Relaxed structures: SrPbTi2O6

Hydrostatic pressure was applied to SrPbTi2O6. The atoms and the lattice relaxed at each pressure.

SrPbTi2O6 (P4/mmm), unstable to distortion according to a learned potential, relaxed in LAK (VASP):
{"group": "P4/mmm", "cell": {"a": 3.956, "c": 7.919}, "sites": [["O", "1c", 0.5, 0.5, 0], ["O", "1d", 0.5, 0.5, 0.5], ["O", "4i", 0, 0.5, 0.2451], ["Pb", "1b", 0, 0, 0.5], ["Sr", "1a", 0, 0, 0], ["Ti", "2h", 0.5, 0.5, 0.2476]]}

SrPbTi2O6 (P4/mmm), at 3 GPa, relaxed in r2SCAN (our DFT code):
{"group": "P4/mmm", "cell": {"a": 3.9, "c": 7.807}, "sites": [["O", "1c", 0.5, 0.5, 0], ["O", "1d", 0.5, 0.5, 0.5], ["O", "4i", 0, 0.5, 0.245], ["Pb", "1b", 0, 0, 0.5], ["Sr", "1a", 0, 0, 0], ["Ti", "2h", 0.5, 0.5, 0.2482]]}

SrPbTi2O6 (P4/mmm), at 3 GPa, relaxed in PBE (Quantum ESPRESSO):
{"group": "P4/mmm", "cell": {"a": 3.929, "c": 7.866}, "sites": [["O", "1c", 0.5, 0.5, 0], ["O", "1d", 0.5, 0.5, 0.5], ["O", "4i", 0, 0.5, 0.2447], ["Pb", "1b", 0, 0, 0.5], ["Sr", "1a", 0, 0, 0], ["Ti", "2h", 0.5, 0.5, 0.2482]]}

SrPbTi2O6 (P4/mmm), at 3 GPa, relaxed in LAK (VASP):
{"group": "P4/mmm", "cell": {"a": 3.934, "c": 7.88}, "sites": [["O", "1c", 0.5, 0.5, 0], ["O", "1d", 0.5, 0.5, 0.5], ["O", "4i", 0, 0.5, 0.2452], ["Pb", "1b", 0, 0, 0.5], ["Sr", "1a", 0, 0, 0], ["Ti", "2h", 0.5, 0.5, 0.2478]]}

SrPbTi2O6 (P4/mmm), at 6 GPa, relaxed in r2SCAN (our DFT code):
{"group": "P4/mmm", "cell": {"a": 3.882, "c": 7.77}, "sites": [["O", "1c", 0.5, 0.5, 0], ["O", "1d", 0.5, 0.5, 0.5], ["O", "4i", 0, 0.5, 0.2449], ["Pb", "1b", 0, 0, 0.5], ["Sr", "1a", 0, 0, 0], ["Ti", "2h", 0.5, 0.5, 0.2483]]}

SrPbTi2O6 (P4/mmm), at 6 GPa, relaxed in PBE (Quantum ESPRESSO):
{"group": "P4/mmm", "cell": {"a": 3.909, "c": 7.825}, "sites": [["O", "1c", 0.5, 0.5, 0], ["O", "1d", 0.5, 0.5, 0.5], ["O", "4i", 0, 0.5, 0.2446], ["Pb", "1b", 0, 0, 0.5], ["Sr", "1a", 0, 0, 0], ["Ti", "2h", 0.5, 0.5, 0.2482]]}

SrPbTi2O6 (P4/mmm), at 6 GPa, relaxed in LAK (VASP):
{"group": "P4/mmm", "cell": {"a": 3.915, "c": 7.841}, "sites": [["O", "1c", 0.5, 0.5, 0], ["O", "1d", 0.5, 0.5, 0.5], ["O", "4i", 0, 0.5, 0.2453], ["Pb", "1b", 0, 0, 0.5], ["Sr", "1a", 0, 0, 0], ["Ti", "2h", 0.5, 0.5, 0.248]]}

SrPbTi2O6 (P4/mmm), at 9 GPa, relaxed in r2SCAN (our DFT code):
{"group": "P4/mmm", "cell": {"a": 3.864, "c": 7.735}, "sites": [["O", "1c", 0.5, 0.5, 0], ["O", "1d", 0.5, 0.5, 0.5], ["O", "4i", 0, 0.5, 0.2449], ["Pb", "1b", 0, 0, 0.5], ["Sr", "1a", 0, 0, 0], ["Ti", "2h", 0.5, 0.5, 0.2483]]}

SrPbTi2O6 (P4/mmm), at 9 GPa, relaxed in PBE (Quantum ESPRESSO):
{"group": "P4/mmm", "cell": {"a": 3.89, "c": 7.786}, "sites": [["O", "1c", 0.5, 0.5, 0], ["O", "1d", 0.5, 0.5, 0.5], ["O", "4i", 0, 0.5, 0.2445], ["Pb", "1b", 0, 0, 0.5], ["Sr", "1a", 0, 0, 0], ["Ti", "2h", 0.5, 0.5, 0.2482]]}

SrPbTi2O6 (P4/mmm), at 9 GPa, relaxed in LAK (VASP):
{"group": "P4/mmm", "cell": {"a": 3.897, "c": 7.803}, "sites": [["O", "1c", 0.5, 0.5, 0], ["O", "1d", 0.5, 0.5, 0.5], ["O", "4i", 0, 0.5, 0.2455], ["Pb", "1b", 0, 0, 0.5], ["Sr", "1a", 0, 0, 0], ["Ti", "2h", 0.5, 0.5, 0.2484]]}

SrPbTi2O6 (P4/mmm), at 12 GPa, relaxed in r2SCAN (our DFT code):
{"group": "P4/mmm", "cell": {"a": 3.848, "c": 7.702}, "sites": [["O", "1c", 0.5, 0.5, 0], ["O", "1d", 0.5, 0.5, 0.5], ["O", "4i", 0, 0.5, 0.2448], ["Pb", "1b", 0, 0, 0.5], ["Sr", "1a", 0, 0, 0], ["Ti", "2h", 0.5, 0.5, 0.2483]]}

SrPbTi2O6 (P4/mmm), at 12 GPa, relaxed in PBE (Quantum ESPRESSO):
{"group": "P4/mmm", "cell": {"a": 3.872, "c": 7.75}, "sites": [["O", "1c", 0.5, 0.5, 0], ["O", "1d", 0.5, 0.5, 0.5], ["O", "4i", 0, 0.5, 0.2445], ["Pb", "1b", 0, 0, 0.5], ["Sr", "1a", 0, 0, 0], ["Ti", "2h", 0.5, 0.5, 0.2483]]}

SrPbTi2O6 (P4/mmm), at 12 GPa, relaxed in PBEsol (VASP):
{"group": "P4/mmm", "cell": {"a": 3.834, "c": 7.673}, "sites": [["O", "1c", 0.5, 0.5, 0], ["O", "1d", 0.5, 0.5, 0.5], ["O", "4i", 0, 0.5, 0.2459], ["Pb", "1b", 0, 0, 0.5], ["Sr", "1a", 0, 0, 0], ["Ti", "2h", 0.5, 0.5, 0.2489]]}

SrPbTi2O6 (P4/mmm), at 12 GPa, relaxed in LAK (VASP):
{"group": "P4/mmm", "cell": {"a": 3.881, "c": 7.768}, "sites": [["O", "1c", 0.5, 0.5, 0], ["O", "1d", 0.5, 0.5, 0.5], ["O", "4i", 0, 0.5, 0.2457], ["Pb", "1b", 0, 0, 0.5], ["Sr", "1a", 0, 0, 0], ["Ti", "2h", 0.5, 0.5, 0.2487]]}
